Relaxed structures: Sr5Bi3

In Sr5Bi3, one Bi atom in 12 was replaced by Ge or Pb. All runs used one cell of 32 atoms, in which the atoms and the lattice relaxed.

Ge substituting for Bi in Sr5Bi3 (P63/mcm), 1 in 12, relaxed in r2SCAN:
{"group": "Amm2", "cell": {"a": 15.064, "b": 16.791, "c": 9.729}, "sites": [["Bi", "2b", 0.5, 0, 0.6085], ["Bi", "4c", 0.2497, 0, 0.3868], ["Bi", "4d", 0, 0.189, 0.1878], ["Bi", "4e", 0.5, 0.1952, 0.1944], ["Bi", "8f", 0.2487, 0.1944, 0.8064], ["Ge", "2a", 0, 0, 0.6201], ["Sr", "2a", 0, 0, 0.2831], ["Sr", "2b", 0.5, 0, 0.2534], ["Sr", "4c", 0.2443, 0, 0.7411], ["Sr", "4d", 0, 0.1283, 0.8588], ["Sr", "4e", 0.5, 0.1266, 0.8723], ["Sr", "8f", 0.1229, 0.1628, 0.5034], ["Sr", "8f", 0.2497, 0.1293, 0.1284], ["Sr", "8f", 0.3746, 0.1665, 0.4999]]}

Ge substituting for Bi in Sr5Bi3 (P63/mcm), 1 in 12, relaxed in PBEsol:
{"group": "Amm2", "cell": {"a": 14.741, "b": 16.632, "c": 9.636}, "sites": [["Bi", "2b", 0.5, 0, 0.6089], ["Bi", "4c", 0.2508, 0, 0.3876], ["Bi", "4d", 0, 0.191, 0.1895], ["Bi", "4e", 0.5, 0.1952, 0.1946], ["Bi", "8f", 0.2491, 0.1948, 0.8061], ["Ge", "2a", 0, 0, 0.6162], ["Sr", "2a", 0, 0, 0.2779], ["Sr", "2b", 0.5, 0, 0.2545], ["Sr", "4c", 0.2441, 0, 0.7418], ["Sr", "4d", 0, 0.1265, 0.8609], ["Sr", "4e", 0.5, 0.1271, 0.872], ["Sr", "8f", 0.1226, 0.1623, 0.5034], ["Sr", "8f", 0.2483, 0.129, 0.1281], ["Sr", "8f", 0.3745, 0.1668, 0.4999]]}

Ge substituting for Bi in Sr5Bi3 (P63/mcm), 1 in 12, relaxed in HSE06:
{"group": "Amm2", "cell": {"a": 15.06, "b": 16.789, "c": 9.729}, "sites": [["Bi", "2b", 0.5, 0, 0.6076], ["Bi", "4c", 0.2496, 0, 0.3872], ["Bi", "4d", 0, 0.1886, 0.1872], ["Bi", "4e", 0.5, 0.1958, 0.1951], ["Bi", "8f", 0.2484, 0.1947, 0.8063], ["Ge", "2a", 0, 0, 0.6209], ["Sr", "2a", 0, 0, 0.284], ["Sr", "2b", 0.5, 0, 0.2523], ["Sr", "4c", 0.2448, 0, 0.7415], ["Sr", "4d", 0, 0.1289, 0.8581], ["Sr", "4e", 0.5, 0.1259, 0.8729], ["Sr", "8f", 0.1231, 0.1631, 0.5031], ["Sr", "8f", 0.2509, 0.1292, 0.1283], ["Sr", "8f", 0.3748, 0.1664, 0.5001]]}

Pb substituting for Bi in Sr5Bi3 (P63/mcm), 1 in 12, relaxed in r2SCAN:
{"group": "Amm2", "cell": {"a": 15.104, "b": 16.904, "c": 9.753}, "sites": [["Bi", "2a", 0, 0, 0.6088], ["Bi", "4c", 0.2503, 0, 0.3865], ["Bi", "4d", 0, 0.1952, 0.1948], ["Bi", "4e", 0.5, 0.1895, 0.1893], ["Bi", "8f", 0.2501, 0.1945, 0.8065], ["Pb", "2b", 0.5, 0, 0.6214], ["Sr", "2a", 0, 0, 0.2526], ["Sr", "2b", 0.5, 0, 0.2724], ["Sr", "4c", 0.253, 0, 0.7421], ["Sr", "4d", 0, 0.1265, 0.8727], ["Sr", "4e", 0.5, 0.1333, 0.8638], ["Sr", "8f", 0.1247, 0.1661, 0.5002], ["Sr", "8f", 0.246, 0.1292, 0.1286], ["Sr", "8f", 0.3752, 0.1657, 0.5014]]}

Pb substituting for Bi in Sr5Bi3 (P63/mcm), 1 in 12, relaxed in PBEsol:
{"group": "Amm2", "cell": {"a": 14.774, "b": 16.745, "c": 9.66}, "sites": [["Bi", "2a", 0, 0, 0.6095], ["Bi", "4c", 0.2496, 0, 0.3876], ["Bi", "4d", 0, 0.1951, 0.1947], ["Bi", "4e", 0.5, 0.1915, 0.1912], ["Bi", "8f", 0.2496, 0.1948, 0.8062], ["Pb", "2b", 0.5, 0, 0.6164], ["Sr", "2a", 0, 0, 0.254], ["Sr", "2b", 0.5, 0, 0.2666], ["Sr", "4c", 0.2532, 0, 0.7428], ["Sr", "4d", 0, 0.1273, 0.8722], ["Sr", "4e", 0.5, 0.1309, 0.8663], ["Sr", "8f", 0.125, 0.1663, 0.5001], ["Sr", "8f", 0.2484, 0.1289, 0.1284], ["Sr", "8f", 0.3756, 0.1657, 0.5013]]}

Pb substituting for Bi in Sr5Bi3 (P63/mcm), 1 in 12, relaxed in HSE06:
{"group": "Amm2", "cell": {"a": 15.1, "b": 16.902, "c": 9.753}, "sites": [["Bi", "2a", 0, 0, 0.608], ["Bi", "4c", 0.2504, 0, 0.3869], ["Bi", "4d", 0, 0.1958, 0.1953], ["Bi", "4e", 0.5, 0.1892, 0.1889], ["Bi", "8f", 0.2503, 0.1948, 0.8064], ["Pb", "2b", 0.5, 0, 0.6216], ["Sr", "2a", 0, 0, 0.2518], ["Sr", "2b", 0.5, 0, 0.2727], ["Sr", "4c", 0.2527, 0, 0.7424], ["Sr", "4d", 0, 0.126, 0.8732], ["Sr", "4e", 0.5, 0.1337, 0.8634], ["Sr", "8f", 0.1246, 0.1661, 0.5003], ["Sr", "8f", 0.2454, 0.1291, 0.1285], ["Sr", "8f", 0.3751, 0.1658, 0.5012]]}
